Relaxed structures: Mn2Al3Ga3

Biaxial strain was applied to Mn2Al3Ga3 in the (001) plane. Positive strain is tensile. Indices refer to the conventional cell of the ordered crystal (C222). On the tetragonal axes of the simpler crystal in which Ga and Al aren't told apart, (001) is of the type {110}. The atoms and the rest of the lattice relaxed, so that the only stress is the imposed one.

Mn2Al3Ga3 (C222), spin-polarized, relaxed in PBEsol:
{"group": "C222", "cell": {"a": 5.273, "b": 7.912, "c": 5.269}, "sites": [["Al", "2a", 0, 0, 0], ["Al", "2c", 0, 0.5, 0.5], ["Al", "2d", 0, 0, 0.5], ["Ga", "2b", 0, 0.5, 0], ["Ga", "4k", 0.25, 0.25, 0.2523], ["Mn", "4k", 0.25, 0.25, 0.7493]]}

Mn2Al3Ga3 (C222), -2.4% biaxial strain in the (001) plane, spin-polarized, relaxed in PBEsol:
{"group": "C222", "cell": {"a": 5.147, "b": 7.723, "c": 5.358}, "sites": [["Al", "2a", 0, 0, 0], ["Al", "2c", 0, 0.5, 0.5], ["Al", "2d", 0, 0, 0.5], ["Ga", "2b", 0, 0.5, 0], ["Ga", "4k", 0.25, 0.25, 0.2521], ["Mn", "4k", 0.25, 0.25, 0.7487]]}

Mn2Al3Ga3 (C222), -2.4% biaxial strain in the (001) plane, spin-polarized, relaxed in HSE06 (doubtful):
{"group": "C222", "cell": {"a": 5.408, "b": 8.183, "c": 5.646}, "sites": [["Al", "2a", 0, 0, 0], ["Al", "2c", 0, 0.5, 0.5], ["Al", "2d", 0, 0, 0.5], ["Ga", "2b", 0, 0.5, 0], ["Ga", "4k", 0.25, 0.25, 0.254], ["Mn", "4k", 0.25, 0.25, 0.7503]]}

Mn2Al3Ga3 (C222), -1.2% biaxial strain in the (001) plane, spin-polarized, relaxed in PBEsol:
{"group": "C222", "cell": {"a": 5.21, "b": 7.817, "c": 5.309}, "sites": [["Al", "2a", 0, 0, 0], ["Al", "2c", 0, 0.5, 0.5], ["Al", "2d", 0, 0, 0.5], ["Ga", "2b", 0, 0.5, 0], ["Ga", "4k", 0.25, 0.25, 0.2523], ["Mn", "4k", 0.25, 0.25, 0.7491]]}

Mn2Al3Ga3 (C222), -1.2% biaxial strain in the (001) plane, spin-polarized, relaxed in HSE06 (doubtful):
{"group": "C222", "cell": {"a": 5.474, "b": 8.283, "c": 5.582}, "sites": [["Al", "2a", 0, 0, 0], ["Al", "2b", 0, 0.5, 0], ["Al", "2c", 0, 0.5, 0.5], ["Ga", "2d", 0, 0, 0.5], ["Ga", "4k", 0.25, 0.25, 0.2458], ["Mn", "4k", 0.25, 0.25, 0.7488]]}

Mn2Al3Ga3 (C222), +1.2% biaxial strain in the (001) plane, spin-polarized, relaxed in PBEsol:
{"group": "C222", "cell": {"a": 5.336, "b": 8.007, "c": 5.234}, "sites": [["Al", "2a", 0, 0, 0], ["Al", "2c", 0, 0.5, 0.5], ["Al", "2d", 0, 0, 0.5], ["Ga", "2b", 0, 0.5, 0], ["Ga", "4k", 0.25, 0.25, 0.2523], ["Mn", "4k", 0.25, 0.25, 0.7494]]}

Mn2Al3Ga3 (C222), +1.2% biaxial strain in the (001) plane, spin-polarized, relaxed in HSE06 (doubtful):
{"group": "C222", "cell": {"a": 5.607, "b": 8.484, "c": 5.505}, "sites": [["Al", "2a", 0, 0, 0], ["Al", "2c", 0, 0.5, 0.5], ["Al", "2d", 0, 0, 0.5], ["Ga", "2b", 0, 0.5, 0], ["Ga", "4k", 0.25, 0.25, 0.2551], ["Mn", "4k", 0.25, 0.25, 0.7531]]}

Mn2Al3Ga3 (C222), +2.4% biaxial strain in the (001) plane, spin-polarized, relaxed in PBEsol:
{"group": "C222", "cell": {"a": 5.4, "b": 8.102, "c": 5.202}, "sites": [["Al", "2a", 0, 0, 0], ["Al", "2b", 0, 0.5, 0], ["Al", "2c", 0, 0.5, 0.5], ["Ga", "2d", 0, 0, 0.5], ["Ga", "4k", 0.25, 0.25, 0.2479], ["Mn", "4k", 0.25, 0.25, 0.7508]]}

Mn2Al3Ga3 (C222), +2.4% biaxial strain in the (001) plane, spin-polarized, relaxed in HSE06 (doubtful):
{"group": "C222", "cell": {"a": 5.674, "b": 8.585, "c": 5.475}, "sites": [["Al", "2a", 0, 0, 0], ["Al", "2c", 0, 0.5, 0.5], ["Al", "2d", 0, 0, 0.5], ["Ga", "2b", 0, 0.5, 0], ["Ga", "4k", 0.25, 0.25, 0.2556], ["Mn", "4k", 0.25, 0.25, 0.7538]]}

Mn2Al3Ga3 (C222), +2.4% biaxial strain in the (001) plane, other dimensions held, spin-polarized, relaxed in PBEsol:
{"group": "C222", "cell": {"a": 5.4, "b": 8.102, "c": 5.269}, "sites": [["Al", "2a", 0, 0, 0], ["Al", "2b", 0, 0.5, 0], ["Al", "2c", 0, 0.5, 0.5], ["Ga", "2d", 0, 0, 0.5], ["Ga", "4k", 0.25, 0.25, 0.2478], ["Mn", "4k", 0.25, 0.25, 0.7509]]}

Mn2Al3Ga3 (C222), +2.4% biaxial strain in the (001) plane, other dimensions held, spin-polarized, relaxed in HSE06 (doubtful):
{"group": "C222", "cell": {"a": 5.674, "b": 8.585, "c": 5.546}, "sites": [["Al", "2a", 0, 0, 0], ["Al", "2c", 0, 0.5, 0.5], ["Al", "2d", 0, 0, 0.5], ["Ga", "2b", 0, 0.5, 0], ["Ga", "4k", 0.25, 0.25, 0.2557], ["Mn", "4k", 0.25, 0.25, 0.7537]]}
